Relaxed structures: Co2PtPdSi2

In Co2PtPdSi2, one Pd atom in 4 was replaced by Zn, In or Au. All runs used one cell of 24 atoms, in which the atoms and the lattice relaxed.

Zn substituting for Pd in Co2PtPdSi2 (P-4m2), 1 in 4, relaxed in PBE (VASP):
{"group": "I-4m2", "cell": {"a": 7.794, "c": 10.935}, "sites": [["Co", "2c", 0, 0.5, 0.25], ["Co", "2d", 0, 0.5, 0.75], ["Co", "4e", 0, 0, 0.2455], ["Co", "8h", 0.2492, 0.2508, 0.25], ["Pd", "2b", 0, 0, 0.5], ["Pd", "4f", 0, 0.5, 0.0009], ["Pt", "8g", 0.2447, 0.2447, 0], ["Si", "8i", 0, 0.2493, 0.3582], ["Si", "8i", 0, 0.2554, 0.8548], ["Zn", "2a", 0, 0, 0]]}

In substituting for Pd in Co2PtPdSi2 (P-4m2), 1 in 4, relaxed in PBE (VASP):
{"group": "I-4m2", "cell": {"a": 7.855, "c": 10.992}, "sites": [["Co", "2c", 0, 0.5, 0.25], ["Co", "2d", 0, 0.5, 0.75], ["Co", "4e", 0, 0, 0.2468], ["Co", "8h", 0.2487, 0.2513, 0.25], ["In", "2a", 0, 0, 0], ["Pd", "2b", 0, 0, 0.5], ["Pd", "4f", 0, 0.5, 0.0006], ["Pt", "8g", 0.2492, 0.2492, 0], ["Si", "8i", 0, 0.2503, 0.3576], ["Si", "8i", 0, 0.2613, 0.8507]]}

Au substituting for Pd in Co2PtPdSi2 (P-4m2), 1 in 4, relaxed in PBE (VASP):
{"group": "I-4m2", "cell": {"a": 7.827, "c": 10.943}, "sites": [["Au", "2a", 0, 0, 0], ["Co", "2c", 0, 0.5, 0.25], ["Co", "2d", 0, 0.5, 0.75], ["Co", "4e", 0, 0, 0.2487], ["Co", "8h", 0.2496, 0.2504, 0.25], ["Pd", "2b", 0, 0, 0.5], ["Pd", "4f", 0, 0.5, 0.0003], ["Pt", "8g", 0.2495, 0.2495, 0.5], ["Si", "8i", 0, 0.2496, 0.3579], ["Si", "8i", 0, 0.2545, 0.8554]]}
